Relaxed structures: TeSO4

In TeSO4, one O atom in 16 (site 2 of 4) was replaced by N, F or Cl. All runs used one cell of 24 atoms, in which the atoms and the lattice relaxed.

TeSO4 (Cc), relaxed in r2SCAN+rVV10:
{"group": "Cc", "cell": {"a": 7.674, "b": 12.148, "c": 4.323, "beta": 120.64}, "sites": [["O", "4a", 0.002, 0.2555, 0.6809], ["O", "4a", 0.0174, 0.0497, 0.6322], ["O", "4a", 0.1433, 0.4065, 0.1137], ["O", "4a", 0.2912, 0.1329, 0.3346], ["S", "4a", 0.4737, 0.1236, 0.2442], ["Te", "4a", 0.4943, 0.3857, 0.5118]]}

N substituting for O (site 2 of 4) in TeSO4 (Cc), 1 in 16, spin-polarized, relaxed in HSE06:
24
Lattice="1.5843 -6.2631 3.8723 1.6757 6.3094 3.9097 -7.8391 -0.0592 -0.0789" pbc="T T T"
O -0.975 0.615 1.417
O -5.878 1.26 1.531
Te -1.196 -1.418 1.799
O -3.782 1.617 2.638
S -1.569 -4.637 2.857
S -5.421 1.605 2.887
O -1.876 -3.151 2.998
O -5.687 3.096 3.111
O -2.129 -0.645 3.292
O 0.852 -1.272 3.467
O -3.283 5.175 3.614
Te -2.272 1.247 3.811
Te 1.563 -4.864 3.878
N -1.009 4.781 4.474
O -4.939 -1.731 4.559
S -2.519 4.599 4.733
S 1.255 -1.637 4.827
O 0.962 -3.132 5.03
O -2.933 3.196 5.016
O -3.279 0.555 5.231
O -0.296 1.243 5.412
Te -3.485 -1.431 5.809
O 1.752 1.723 6.572
O -4.518 -0.621 7.142

N substituting for O (site 2 of 4) in TeSO4 (Cc), 1 in 16, spin-polarized, relaxed in PBEsol:
24
Lattice="1.62 -6.2115 3.7288 1.6738 6.2324 3.7405 -7.8265 -0.0348 -0.1114" pbc="T T T"
O -5.888 1.253 1.344
O -0.975 0.638 1.441
Te -1.136 -1.434 1.711
O -3.772 1.586 2.424
S -5.401 1.554 2.733
O -1.9 -3.175 2.935
O -5.692 3.043 3.019
O -2.103 -0.673 3.245
O 0.859 -1.243 3.259
O -3.281 5.162 3.381
Te -6.192 -4.831 3.61
Te -2.203 1.283 3.632
N -0.985 4.73 4.201
O -4.89 -1.694 4.265
S -2.5 4.59 4.529
S 1.294 -1.574 4.644
O -2.947 3.177 4.84
O 0.96 -3.064 4.913
O -3.253 0.595 5.086
O -0.296 1.175 5.089
Te -3.388 -1.427 5.53
O 1.765 1.668 6.225
S 0.129 1.576 6.482
O -4.47 -0.643 6.906

N substituting for O (site 2 of 4) in TeSO4 (Cc), 1 in 16, spin-polarized, relaxed in r2SCAN:
24
Lattice="1.6101 -6.1843 3.8285 1.7041 6.2434 3.8867 -7.758 -0.0607 -0.1668" pbc="T T T"
O -0.951 0.615 1.394
O -5.793 1.183 1.465
Te -1.14 -1.429 1.731
O -3.673 1.642 2.523
S -1.527 -4.624 2.827
S -5.333 1.555 2.818
O -1.882 -3.147 2.991
O -5.644 3.041 3.042
O -2.079 -0.646 3.237
O 0.876 -1.195 3.429
O -3.218 5.164 3.54
Te -6.13 -4.847 3.626
Te -2.162 1.277 3.7
O -4.801 -1.711 4.382
N -0.936 4.709 4.375
S -2.454 4.579 4.666
S 1.293 -1.571 4.791
O 0.976 -3.062 5.006
O -2.902 3.174 4.959
O -3.184 0.576 5.135
O -0.228 1.188 5.353
Te -3.344 -1.421 5.643
O 1.84 1.749 6.469
O -4.404 -0.615 6.99

N substituting for O (site 2 of 4) in TeSO4 (Cc), 1 in 16, spin-polarized, relaxed in r2SCAN+rVV10:
24
Lattice="1.6142 -6.1063 3.7653 1.6911 6.1565 3.8165 -7.6367 -0.0499 -0.2072" pbc="T T T"
O -0.928 0.616 1.375
O -5.703 1.158 1.388
Te -1.075 -1.427 1.668
O -3.588 1.633 2.425
S -5.228 1.515 2.745
S -1.489 -4.597 2.782
O -1.883 -3.131 2.938
O -5.563 2.996 2.984
O -2.001 -0.642 3.191
O 0.904 -1.152 3.329
Te -5.974 -4.753 3.498
O -3.193 5.137 3.474
Te -2.059 1.289 3.604
O -4.67 -1.713 4.232
N -0.905 4.635 4.259
S -2.417 4.542 4.591
S 1.319 -1.521 4.697
O 0.955 -3.001 4.925
O -2.887 3.145 4.887
O -3.105 0.581 5.032
O -0.217 1.108 5.24
Te -3.212 -1.416 5.5
O 1.845 1.733 6.317
O -4.309 -0.609 6.831

F substituting for O (site 2 of 4) in TeSO4 (Cc), 1 in 16, spin-polarized, relaxed in HSE06:
24
Lattice="1.5554 -6.2464 3.859 1.7382 6.2567 3.7946 -8.1077 -0.1168 0.0069" pbc="T T T"
O -0.864 0.604 1.411
O -5.994 1.211 1.445
Te -0.993 -1.361 1.939
O -3.913 1.489 2.59
S -5.548 1.507 2.82
S -1.595 -4.595 2.901
O -1.78 -3.091 3.057
O -5.801 2.995 3.076
O -2.11 -0.6 3.258
O -3.515 4.821 3.303
O 0.708 -1.137 3.545
Te -6.532 -4.986 3.804
Te -2.423 1.276 3.828
O -5.305 -1.758 4.555
F -0.72 4.69 4.55
S -3.573 4.509 4.793
O 0.908 -3.129 4.934
S 1.232 -1.632 4.855
O -3.345 3.028 5.013
O -3.382 0.462 5.21
O -0.36 1.266 5.37
Te -3.652 -1.54 5.714
O 1.785 1.591 6.417
O -4.665 -0.72 7.071

F substituting for O (site 2 of 4) in TeSO4 (Cc), 1 in 16, spin-polarized, relaxed in PBEsol:
24
Lattice="1.6261 -6.2218 3.7686 1.7106 6.1682 3.6454 -8.0083 -0.0533 -0.0801" pbc="T T T"
S -5.202 -1.641 0.96
O -5.924 1.233 1.233
O -0.885 0.628 1.427
Te -0.933 -1.388 1.834
O -3.827 1.504 2.362
S -5.46 1.496 2.641
S -1.531 -4.627 2.797
O -5.741 2.982 2.942
O -1.75 -3.123 3.019
O -3.382 4.824 3.096
O -2.087 -0.643 3.198
O 0.741 -1.125 3.389
Te -6.336 -4.875 3.611
Te -2.298 1.306 3.628
O -5.157 -1.724 4.272
F -0.723 4.559 4.29
S 1.279 -1.598 4.729
O 0.909 -3.09 4.875
O -3.284 3.028 4.852
O -3.313 0.516 5.052
O -0.33 1.191 5.073
Te -3.473 -1.518 5.437
O 1.821 1.503 6.123
O -4.515 -0.735 6.857

F substituting for O (site 2 of 4) in TeSO4 (Cc), 1 in 16, spin-polarized, relaxed in r2SCAN:
24
Lattice="1.6147 -6.1744 3.8172 1.688 6.1475 3.7405 -8.0105 -0.0457 -0.0442" pbc="T T T"
S -5.207 -1.626 0.986
O -0.868 0.605 1.389
O -5.932 1.231 1.363
Te -0.945 -1.372 1.882
O -3.83 1.548 2.472
S -5.477 1.504 2.752
S -1.545 -4.595 2.88
O -5.769 2.98 3.047
O -1.773 -3.095 3.055
O -2.102 -0.605 3.19
O -3.428 4.846 3.234
O 0.712 -1.059 3.523
Te -6.362 -4.832 3.679
Te -2.328 1.315 3.707
O -5.176 -1.694 4.413
F -0.71 4.525 4.413
S 1.255 -1.575 4.825
O 0.891 -3.065 4.918
O -3.277 3.032 4.947
O -3.325 0.509 5.1
O -0.374 1.149 5.292
Te -3.518 -1.487 5.57
O 1.796 1.542 6.281
O -4.547 -0.682 6.953

F substituting for O (site 2 of 4) in TeSO4 (Cc), 1 in 16, spin-polarized, relaxed in r2SCAN+rVV10:
24
Lattice="1.624 -6.1029 3.7538 1.6373 6.0503 3.6614 -7.8838 -0.0071 -0.0546" pbc="T T T"
S -5.089 -1.545 1.002
O -5.833 1.245 1.27
O -0.844 0.603 1.377
Te -0.903 -1.377 1.828
O -3.753 1.593 2.384
S -5.376 1.491 2.674
S -1.519 -4.579 2.867
O -1.779 -3.083 3.021
O -5.714 2.949 2.998
O -2.091 -0.604 3.119
O -3.342 4.817 3.168
O 0.684 -0.994 3.472
Te -6.206 -4.718 3.585
Te -2.236 1.33 3.617
O -5.075 -1.664 4.293
F -0.707 4.417 4.257
S 1.244 -1.535 4.762
O 0.843 -3.014 4.85
O -3.2 3.018 4.891
O -3.284 0.528 4.989
O -0.439 1.037 5.217
Te -3.409 -1.463 5.435
O 1.744 1.49 6.131
O -4.444 -0.662 6.829

Cl substituting for O (site 2 of 4) in TeSO4 (Cc), 1 in 16, spin-polarized, relaxed in HSE06:
24
Lattice="1.4881 -6.2796 3.9151 1.8927 6.3378 3.8322 -8.3765 -0.2602 0.0309" pbc="T T T"
O -0.771 0.625 1.446
O -6.033 1.099 1.441
Te -0.989 -1.332 2.005
O -3.99 1.421 2.678
S -5.656 1.403 2.824
S -1.646 -4.568 3.03
O -5.947 2.892 3.07
O -1.752 -3.055 3.171
O -2.087 -0.562 3.34
O -3.734 4.661 3.391
O 0.778 -1.106 3.56
Te -6.838 -5.187 3.86
Te -2.571 1.236 3.982
Cl -0.873 4.736 4.337
O -5.51 -1.89 4.615
O 0.961 -3.126 4.918
S 1.287 -1.63 4.865
S -3.901 4.396 4.885
O -3.668 2.927 5.159
O -3.515 0.34 5.305
O -0.322 1.358 5.579
Te -3.874 -1.687 5.8
O 1.899 1.633 6.525
O -4.887 -0.842 7.133

Cl substituting for O (site 2 of 4) in TeSO4 (Cc), 1 in 16, spin-polarized, relaxed in PBEsol:
24
Lattice="1.5957 -6.2351 3.8282 1.8571 6.225 3.704 -8.2367 -0.1662 -0.1069" pbc="T T T"
O -5.912 1.138 1.187
O -0.789 0.654 1.478
Te -0.883 -1.355 1.926
O -3.844 1.432 2.42
S -5.526 1.402 2.602
S -1.564 -4.605 2.919
O -5.84 2.887 2.897
O -1.679 -3.09 3.141
O -3.579 4.679 3.132
O -2.027 -0.618 3.305
O 0.828 -1.032 3.422
Te -6.583 -5.034 3.616
Te -2.402 1.285 3.754
Cl -0.855 4.575 4.145
O -5.308 -1.801 4.298
S -3.781 4.429 4.645
S 1.347 -1.571 4.75
O 0.956 -3.059 4.833
O -3.577 2.938 4.936
O -3.404 0.432 5.137
O -0.281 1.266 5.298
Te -3.633 -1.624 5.489
O 1.959 1.508 6.247
O -4.669 -0.834 6.901

Cl substituting for O (site 2 of 4) in TeSO4 (Cc), 1 in 16, spin-polarized, relaxed in r2SCAN:
24
Lattice="1.5652 -6.1927 3.8667 1.8551 6.2181 3.7851 -8.298 -0.1828 -0.0459" pbc="T T T"
O -5.949 1.143 1.303
O -0.754 0.623 1.452
Te -0.912 -1.349 1.98
O -3.89 1.456 2.532
S -5.579 1.396 2.708
S -1.603 -4.574 3.015
O -5.9 2.868 3.011
O -1.725 -3.064 3.198
O -2.05 -0.579 3.305
O -3.664 4.693 3.272
O 0.792 -0.987 3.527
Te -6.681 -5.027 3.704
Te -2.469 1.281 3.844
Cl -0.847 4.557 4.252
O -5.392 -1.795 4.438
S 1.32 -1.551 4.824
S -3.854 4.42 4.77
O 0.942 -3.035 4.875
O -3.626 2.94 5.045
O -3.457 0.407 5.188
O -0.335 1.247 5.511
Te -3.737 -1.616 5.62
O 1.924 1.555 6.398
O -4.765 -0.802 6.991

Cl substituting for O (site 2 of 4) in TeSO4 (Cc), 1 in 16, spin-polarized, relaxed in r2SCAN+rVV10:
24
Lattice="1.5806 -6.1069 3.8032 1.7978 6.108 3.7144 -8.1592 -0.1351 -0.0612" pbc="T T T"
S -5.575 -1.692 0.988
O -5.833 1.182 1.202
O -0.726 0.62 1.448
Te -0.844 -1.354 1.95
O -3.792 1.497 2.441
S -5.458 1.383 2.622
S -1.588 -4.564 2.996
O -5.821 2.837 2.971
O -1.73 -3.057 3.168
O -3.582 4.682 3.2
O -2.024 -0.586 3.252
O 0.765 -0.877 3.486
Te -6.523 -4.898 3.598
Te -2.361 1.294 3.758
Cl -0.831 4.428 4.14
O -5.283 -1.753 4.311
O 0.869 -2.963 4.777
S 1.311 -1.497 4.759
O -3.55 2.937 4.976
O -3.401 0.437 5.084
O -0.42 1.127 5.44
Te -3.615 -1.585 5.492
O 1.86 1.481 6.249
O -4.659 -0.776 6.867
